Crystal record: BaOsGeO6 (P-31c)

This crystal was derived from BaRuGeO6 (P312) by replacing Ru by Os, then rearranging the Ge and Os atoms into a pattern of space group P-31c.

How was it computed?
We optimised the atoms and lattice with plane-wave r2SCAN in VASP, keeping the symmetry. We then ran G0W0@HSE06 (VASP) on the result. For comparison we relaxed it with PBEsol (VASP).

Computing times, on virtual CPUs of a shared AMD EPYC server
Method | k-points | One run
r2SCAN (VASP) | 7×7×3 | not given
r2SCAN (GPAW) | 7×7×3 | 29 min on 8 CPUs
PBEsol (VASP) | 7×7×3 | not given
HSE06 (VASP) | 4×4×2 | not given
G0W0@HSE06 (VASP) | 3×3×1 | not given
evGW@r2SCAN (VASP) | 3×3×1 | not given
One run is the wall time to compute the 18-atom cell from scratch, at fixed geometry with those k-points, plus any analysis of its bands, orbitals and charges, which differs between methods.

The G0W0@HSE06 gap is rough, as its basis and k-mesh aren't fully converged. Spin-orbit coupling is left out of the properties listed below, though the crystal holds Os.

Where are the atoms?
The crystal is trigonal (P-31c). Its primitive cell in fractional coordinates:
a, b, c = 5.177, 5.177, 11.227 Å; α, β, γ = 90°, 90°, 120°
O 0.0006 0.4163 0.1511
O 0.9956 0.4138 0.6511
O 0.5808 0.5843 0.1511
O 0.5833 0.5818 0.6511
O 0.4128 0.9965 0.1511
O 0.4153 0.0015 0.6511
O 0.5808 0.9965 0.3489
O 0.5833 0.0015 0.8489
O 0.4128 0.4163 0.3489
O 0.4153 0.4138 0.8489
O 0.0006 0.5843 0.3489
O 0.9956 0.5818 0.8489
Ge 0.3314 0.6657 0.25
Ge 0.6647 0.3324 0.75
Os 0.3314 0.6657 0.75
Os 0.6647 0.3324 0.25
Ba 0.9981 0.999 0
Ba 0.9981 0.999 0.5

What does the calculation predict?
Method | Band gap (eV) | Formation energy (eV/atom) | Volume per atom (Å³)
r2SCAN | 0.26 | −1.856 | 14.48
G0W0@HSE06 | 2.22 | n/a | n/a
PBEsol | 0.00 | −1.782 | 14.37

evGW@r2SCAN tends to overestimate gaps. The self-consistent evGW@r2SCAN in the program VASP gives a band gap of 1.63 eV.

What is known of its stability?
At 0 K, the machine-learned potential MACE-MPA-0 finds no imaginary vibration in a supercell of 72 atoms.